Relaxed structures: KAlTe2

The crystal structure of KAlTe2 was changed from C2/c to Immm, I4/mcm, P42/m or Ama2. The composition was held, and the atoms and the lattice relaxed within each structure's symmetry.

KAlTe2 (C2/c), relaxed in SCAN+rVV10 (VASP):
{"group": "C2/c", "cell": {"a": 8.989, "b": 11.17, "c": 6.761, "beta": 122.48}, "sites": [["Al", "4e", 0, 0.494, 0.25], ["K", "4e", 0, 0.1209, 0.75], ["Te", "8f", 0.1932, 0.3755, 0.6462]]}

KAlTe2 (Immm), unstable to distortion according to a learned potential, relaxed in PBEsol (VASP):
{"group": "Immm", "cell": {"a": 6.446, "b": 7.722, "c": 12.255}, "sites": [["Al", "4e", 0.2499, 0, 0], ["K", "4i", 0, 0, 0.2862], ["Te", "4g", 0, 0.2651, 0], ["Te", "4j", 0, 0.5, 0.3292]]}

KAlTe2 (Immm), unstable to distortion according to a learned potential, relaxed in SCAN+rVV10 (VASP):
{"group": "Immm", "cell": {"a": 6.413, "b": 7.766, "c": 12.269}, "sites": [["Al", "4e", 0.2496, 0, 0], ["K", "4i", 0, 0, 0.293], ["Te", "4g", 0, 0.2636, 0], ["Te", "4j", 0, 0.5, 0.3297]]}

KAlTe2 (Immm), unstable to distortion according to a learned potential, relaxed in HSE06 (VASP):
{"group": "Immm", "cell": {"a": 6.538, "b": 7.846, "c": 12.675}, "sites": [["Al", "4e", 0.2493, 0, 0], ["K", "4i", 0, 0, 0.2811], ["Te", "4g", 0, 0.2577, 0], ["Te", "4j", 0, 0.5, 0.337]]}

KAlTe2 (I4/mcm), relaxed in r2SCAN (VASP):
{"group": "I4/mcm", "cell": {"a": 8.673, "c": 6.968}, "sites": [["Al", "4b", 0, 0.5, 0.25], ["K", "4a", 0, 0, 0.25], ["Te", "8h", 0.1629, 0.3371, 0.5]]}

KAlTe2 (I4/mcm), relaxed in SCAN+rVV10 (VASP):
{"group": "I4/mcm", "cell": {"a": 8.569, "c": 6.942}, "sites": [["Al", "4b", 0, 0.5, 0.25], ["K", "4a", 0, 0, 0.25], ["Te", "8h", 0.165, 0.335, 0.5]]}

KAlTe2 (P42/m), relaxed in PBEsol (VASP):
{"group": "P4_2/m", "cell": {"a": 7.706, "c": 6.278}, "sites": [["Al", "2e", 0, 0, 0.25], ["K", "2c", 0, 0.5, 0], ["Te", "4j", 0.1205, 0.7546, 0.5]]}

KAlTe2 (P42/m), relaxed in SCAN+rVV10 (VASP):
{"group": "P4_2/m", "cell": {"a": 7.703, "c": 6.265}, "sites": [["Al", "2e", 0, 0, 0.25], ["K", "2c", 0, 0.5, 0], ["Te", "4j", 0.1197, 0.7542, 0.5]]}

KAlTe2 (Cccm), relaxed in PBEsol (VASP):
{"group": "Cccm", "cell": {"a": 5.957, "b": 14.238, "c": 6.541}, "sites": [["Al", "4a", 0, 0, 0.25], ["K", "4e", 0.25, 0.25, 0], ["Te", "8l", 0.239, 0.1039, 0.5]]}

KAlTe2 (Cccm), relaxed in SCAN+rVV10 (VASP):
{"group": "Cccm", "cell": {"a": 5.935, "b": 14.354, "c": 6.549}, "sites": [["Al", "4a", 0, 0, 0.25], ["K", "4e", 0.25, 0.25, 0], ["Te", "8l", 0.2386, 0.103, 0.5]]}

KAlTe2 (Cccm), relaxed in HSE06 (VASP):
{"group": "Cccm", "cell": {"a": 6.158, "b": 14.433, "c": 6.635}, "sites": [["Al", "4a", 0, 0, 0.25], ["K", "4e", 0.25, 0.25, 0], ["Te", "8l", 0.2263, 0.1021, 0.5]]}
